Relaxed structures: MoOBr4

In MoOBr4, a fraction x of the Br atoms was replaced by Cl. Every composition used one cell of 12 atoms with 8 of these sites, and the atoms and the lattice relaxed.

MoOBr4 (P1), relaxed in r2SCAN+rVV10 (VASP):
12
Lattice="-4.4487 4.4492 1.965 4.4488 4.4492 1.9651 -0.0001 -0.0017 -7.8562" pbc="T T T"
O 0 -0.001 -5.642
Br -2.099 3.788 -5.562
Br 2.099 5.107 -5.562
Mo 0 -0.001 -3.931
Br 0.659 2.349 -3.599
Br -0.659 6.547 -3.596
O 0 0 -1.714
Br -2.099 3.789 -1.634
Br 2.099 5.108 -1.634
Mo 0 0 -0.003
Br 0.659 2.349 0.329
Br -0.659 6.548 0.332

MoOBr4 (P1), relaxed in rev-vdW-DF2 (VASP):
12
Lattice="-4.4519 4.4528 1.9465 4.4521 4.4529 1.9466 -0.0001 -0.0039 -7.7772" pbc="T T T"
Mo 0 -0.004 -7.748
O 0 -0.003 -5.598
Br -2.087 3.774 -5.509
Br 2.087 5.124 -5.51
Mo 0 -0.002 -3.859
Br 0.675 2.363 -3.569
Br -0.675 6.537 -3.562
O 0 -0.001 -1.709
Br -2.087 3.776 -1.62
Br 2.087 5.126 -1.621
Br 0.675 2.365 0.32
Br -0.675 6.539 0.327

MoOBr3Cl (P1), relaxed in rev-vdW-DF2 (VASP):
12
Lattice="-4.42 4.313 1.9672 4.4649 4.363 1.9561 0.009 -0.0143 -7.8121" pbc="T T T"
Mo 4.455 4.353 -5.84
Br -2.072 3.639 -5.509
Cl 2.251 4.978 -5.522
O -4.404 4.299 -3.652
Br 0.702 2.346 -3.586
Br -0.638 6.305 -3.568
Mo -4.396 4.3 -1.921
Cl -2.191 3.674 -1.609
Br 2.129 5.025 -1.632
O 4.457 4.362 0.241
Br 0.649 2.37 0.314
Br -0.607 6.304 0.346

Mo2O2Br3Cl5 (P1), relaxed in rev-vdW-DF2 (VASP):
12
Lattice="-4.3026 4.2232 1.9452 4.3408 4.2607 1.9493 -0.0022 0.0314 -7.8751" pbc="T T T"
O 0.006 0.049 -5.659
Br -1.989 3.601 -5.593
Cl 2.112 4.907 -5.579
Mo 0.004 0.026 -3.937
Cl -0.612 6.314 -3.646
Br 0.668 2.362 -3.55
Cl -2.101 3.614 -1.665
Cl 2.136 4.895 -1.672
O 4.314 4.254 0.228
Cl 0.593 2.211 0.287
Br -0.619 6.152 0.262
Mo 4.309 4.263 1.949

MoOBrCl3 (P1), relaxed in rev-vdW-DF2 (VASP):
12
Lattice="-4.2173 4.3388 1.9884 4.1432 4.2705 1.9745 0.0125 -0.0134 -7.8958" pbc="T T T"
Br -1.874 3.671 -5.566
Cl 1.943 4.884 -5.586
O -4.198 4.325 -3.682
Cl 0.644 2.181 -3.614
Cl -0.698 6.405 -3.604
Mo -4.194 4.326 -1.963
Br 1.815 4.924 -1.658
Cl -1.996 3.705 -1.63
Cl 0.592 2.206 0.326
O 4.136 4.27 0.25
Cl -0.664 6.401 0.357
Mo 4.127 4.275 1.969
